Crystal record: CsLiO8BrCl (R3m)

CsLiO8BrCl was derived from CsKO8Cl2 (R-3m) by replacing 50% of the Cl by Br in an ordered pattern, then replacing K by Li.

How was it computed?
HSE06: hybrid DFT (VASP), gave the structure
G0W0@PBEsol: many-body GW (VASP), at the HSE06 geometry

Computing times, on virtual CPUs of a shared Intel Xeon server
Method | k-points | One run
HSE06 (VASP) | 2×2×2 | 6.1 min on 1 CPU
r2SCAN (VASP) | 6×6×6 | 6 min on 1 CPU
MN12-SX (VASP) | 3×3×3 | 2.5 min on 12 CPUs
G0W0@PBEsol (VASP) | 3×3×3 | 54 min on 16 CPUs
evGW0@r2SCAN (VASP) | 3×3×3 | 54 min on 16 CPUs
One run is the wall time to compute the 12-atom cell from scratch, at fixed geometry with those k-points, plus any analysis of its bands, orbitals and charges, which differs between methods. Semilocal runs correct the energies, forces and stresses of HSE06 (VASP) for a coarse k-mesh, and a single run's time leaves them out.

A machine-learned potential finds that this structure, once disturbed, distorts and gains at least 8 meV per atom. The G0W0@PBEsol gap is rough, as its basis and k-mesh aren't fully converged. The formation energy's elemental references include the Br2 molecule. Optical values are for the mean permittivity over polarisations, from direct transitions, broadened by 0.1 eV or more, and lack excitons, local fields and phonons. They have a k-mesh of their own, which can leave them a few per cent off. For G0W0@PBEsol they come from the transitions of r2SCAN, all moved by the difference between the direct gaps, which can jump by a few tenths of an eV where that gap changes its k-point or its bands. For HSE06 they come from its own bands, often on a coarser mesh. The onset of absorption is not the band gap. In tests on known crystals, it was typically 23% too low in PBEsol and 8% too low in r2SCAN, but 9% too high with the hybrid HSE06. The HSE06 k-mesh is coarse, which can put its gap about 0.1 eV off.

Where are the atoms?
data_CsLiO8BrCl
_symmetry_space_group_name_H-M 'R3m'
_symmetry_Int_Tables_number 160
_cell_length_a 5.648
_cell_length_b 5.648
_cell_length_c 21.652
_cell_angle_alpha 90
_cell_angle_beta 90
_cell_angle_gamma 120
loop_
_atom_site_label
_atom_site_fract_x
_atom_site_fract_y
_atom_site_fract_z
O1 0 0 0.146
O2 0 0 0.8378
O3 0.1546 0.3092 0.2463
O4 0.5285 0.057 0.0829
Br1 0 0 0.2193
Cl1 0 0 0.7716
Li1 0 0 0.5316
Cs1 0 0 0.0061

What is known of its stability?
At 0 K, the machine-learned potential MACE-MPA-0+D3(BJ) finds it unstable, with imaginary vibration in a supercell of 48 atoms (down to 45i cm⁻¹).

What does the calculation predict?
Property | Method and value
Band gap (eV) | HSE06 gives 4.77, G0W0@PBEsol gives 6.59
Formation energy (eV/atom) | HSE06 gives −0.478
Volume per atom (Å³) | HSE06 gives 16.61
Onset of strong absorption (10 per μm), in eV | HSE06 gives 7.05, G0W0@PBEsol gives 8.35

In HSE06 the gap is direct; the valence edge is mainly O p; the conduction edge is mainly O p and Br s. The self-consistent evGW0@r2SCAN in the program VASP gives a band gap of 7.51 eV. LDA in the program GPAW disagrees on the formation energy, giving −0.743 eV/atom. The machine-learned potential MACE-MPA-0+D3(BJ) disagrees on the formation energy, giving −0.733 eV/atom.